Relaxed structures: In2GaAs3

In In2GaAs3, one Ga atom in 6 (site 1 of 2) was replaced by Si, Ge or Pb. All runs used one cell of 36 atoms, in which the atoms and the lattice relaxed.

Si substituting for Ga (site 1 of 2) in In2GaAs3 (P3m1), 1 in 6, spin-polarized, relaxed in PBE (GPAW):
{"group": "P31m", "cell": {"a": 7.403, "c": 20.969}, "sites": [["As", "1a", 0, 0, 0.1187], ["As", "1a", 0, 0, 0.4508], ["As", "1a", 0, 0, 0.791], ["As", "2b", "1/3", "2/3", 0.1232], ["As", "2b", "1/3", "2/3", 0.449], ["As", "2b", "1/3", "2/3", 0.7963], ["As", "3c", 0, 0.3189, 0.968], ["As", "3c", 0, 0.3312, 0.2947], ["As", "3c", 0, 0.3358, 0.6218], ["Ga", "1a", 0, 0, 0.331], ["Ga", "2b", "1/3", "2/3", 0.0046], ["Ga", "2b", "1/3", "2/3", 0.329], ["In", "1a", 0, 0, 0.6635], ["In", "2b", "1/3", "2/3", 0.668], ["In", "3c", 0, 0.3278, 0.8388], ["In", "3c", 0, 0.3338, 0.1674], ["In", "3c", 0, 0.3349, 0.494], ["Si", "1a", 0, 0, 0.0038]]}

Ge substituting for Ga (site 1 of 2) in In2GaAs3 (P3m1), 1 in 6, relaxed in PBE (GPAW):
{"group": "P31m", "cell": {"a": 7.409, "c": 21.021}, "sites": [["As", "1a", 0, 0, 0.1217], ["As", "1a", 0, 0, 0.4503], ["As", "1a", 0, 0, 0.7937], ["As", "2b", "1/3", "2/3", 0.1232], ["As", "2b", "1/3", "2/3", 0.4498], ["As", "2b", "1/3", "2/3", 0.7939], ["As", "3c", 0, 0.3326, 0.2952], ["As", "3c", 0, 0.3336, 0.6218], ["As", "3c", 0, 0.3389, 0.9666], ["Ga", "1a", 0, 0, 0.3308], ["Ga", "2b", "1/3", "2/3", 0.0049], ["Ga", "2b", "1/3", "2/3", 0.3302], ["Ge", "1a", 0, 0, 0.0015], ["In", "1a", 0, 0, 0.6661], ["In", "2b", "1/3", "2/3", 0.6664], ["In", "3c", 0, 0.3332, 0.8381], ["In", "3c", 0, 0.3337, 0.4944], ["In", "3c", 0, 0.334, 0.168]]}

Pb substituting for Ga (site 1 of 2) in In2GaAs3 (P3m1), 1 in 6, relaxed in PBE (GPAW):
{"group": "P31m", "cell": {"a": 7.451, "c": 21.112}, "sites": [["As", "1a", 0, 0, 0.1309], ["As", "1a", 0, 0, 0.4498], ["As", "1a", 0, 0, 0.796], ["As", "2b", "1/3", "2/3", 0.1235], ["As", "2b", "1/3", "2/3", 0.4515], ["As", "2b", "1/3", "2/3", 0.7903], ["As", "3c", 0, 0.3309, 0.6214], ["As", "3c", 0, 0.335, 0.297], ["As", "3c", 0, 0.3669, 0.9632], ["Ga", "1a", 0, 0, 0.3305], ["Ga", "2b", "1/3", "2/3", 0.005], ["Ga", "2b", "1/3", "2/3", 0.3323], ["In", "1a", 0, 0, 0.6681], ["In", "2b", "1/3", "2/3", 0.6636], ["In", "3c", 0, 0.3318, 0.4944], ["In", "3c", 0, 0.338, 0.1701], ["In", "3c", 0, 0.3392, 0.8357], ["Pb", "1a", 0, 0, 0.9997]]}
